Relaxed structures: TiMoCN

Biaxial strain was applied to TiMoCN in the (001) plane. Positive strain is tensile. Indices refer to the conventional cell of the ordered crystal (Cm). On the hexagonal axes of the simpler crystal in which C and N aren't told apart, (001) is of the type {0001}. The atoms and the rest of the lattice relaxed, so that the only stress is the imposed one.

TiMoCN (Cm), -1.2% biaxial strain in the (001) plane, relaxed in PBEsol (VASP):
{"group": "Cm", "cell": {"a": 5.034, "b": 8.746, "c": 5.677, "beta": 90.04}, "sites": [["C", "2a", 0.1071, 0.5, 0.4976], ["C", "4b", 0.1938, 0.1937, 0.0049], ["Mo", "2a", 0.4921, 0.5, 0.999], ["Mo", "4b", 0.0004, 0.3336, 0.2514], ["N", "2a", 0.1048, 0.5, 0.0041], ["N", "4b", 0.1969, 0.1973, 0.4972], ["Ti", "2a", 0.013, 0, 0.4961], ["Ti", "4b", 0.0003, 0.3338, 0.7481]]}

TiMoCN (Cm), -2.4% biaxial strain in the (001) plane, relaxed in PBEsol (VASP):
{"group": "Cm", "cell": {"a": 4.973, "b": 8.639, "c": 5.716, "beta": 90.05}, "sites": [["C", "2a", 0.1047, 0.5, 0.4983], ["C", "4b", 0.1955, 0.1953, 0.0043], ["Mo", "2a", 0.4931, 0.5, 0.9984], ["Mo", "4b", 0.0005, 0.3336, 0.2515], ["N", "2a", 0.103, 0.5, 0.0041], ["N", "4b", 0.1975, 0.198, 0.4974], ["Ti", "2a", 0.0115, 0, 0.4967], ["Ti", "4b", 0.0003, 0.3338, 0.7481]]}

TiMoCN (Cm), -3.6% biaxial strain in the (001) plane, relaxed in PBEsol (VASP):
{"group": "Cm", "cell": {"a": 4.912, "b": 8.533, "c": 5.758, "beta": 90.05}, "sites": [["C", "2a", 0.1023, 0.5, 0.4987], ["C", "4b", 0.1974, 0.1971, 0.0038], ["Mo", "2a", 0.4941, 0.5, 0.9977], ["Mo", "4b", 0.0004, 0.3336, 0.2517], ["N", "2a", 0.101, 0.5, 0.0038], ["N", "4b", 0.1981, 0.1988, 0.4978], ["Ti", "2a", 0.0102, 0, 0.4974], ["Ti", "4b", 0.0003, 0.3337, 0.7479]]}

TiMoCN (Cm), -3.6% biaxial strain in the (001) plane, other dimensions held, relaxed in PBEsol (VASP):
{"group": "Cm", "cell": {"a": 4.912, "b": 8.533, "c": 5.64, "beta": 90.06}, "sites": [["C", "2a", 0.1045, 0.5, 0.4992], ["C", "4b", 0.1964, 0.1965, 0.0031], ["Mo", "2a", 0.4932, 0.5, 0.9979], ["Mo", "4b", 0.0005, 0.3336, 0.2515], ["N", "2a", 0.1006, 0.5, 0.0027], ["N", "4b", 0.1982, 0.1986, 0.4987], ["Ti", "2a", 0.0112, 0, 0.4975], ["Ti", "4b", 0.0002, 0.3338, 0.7481]]}
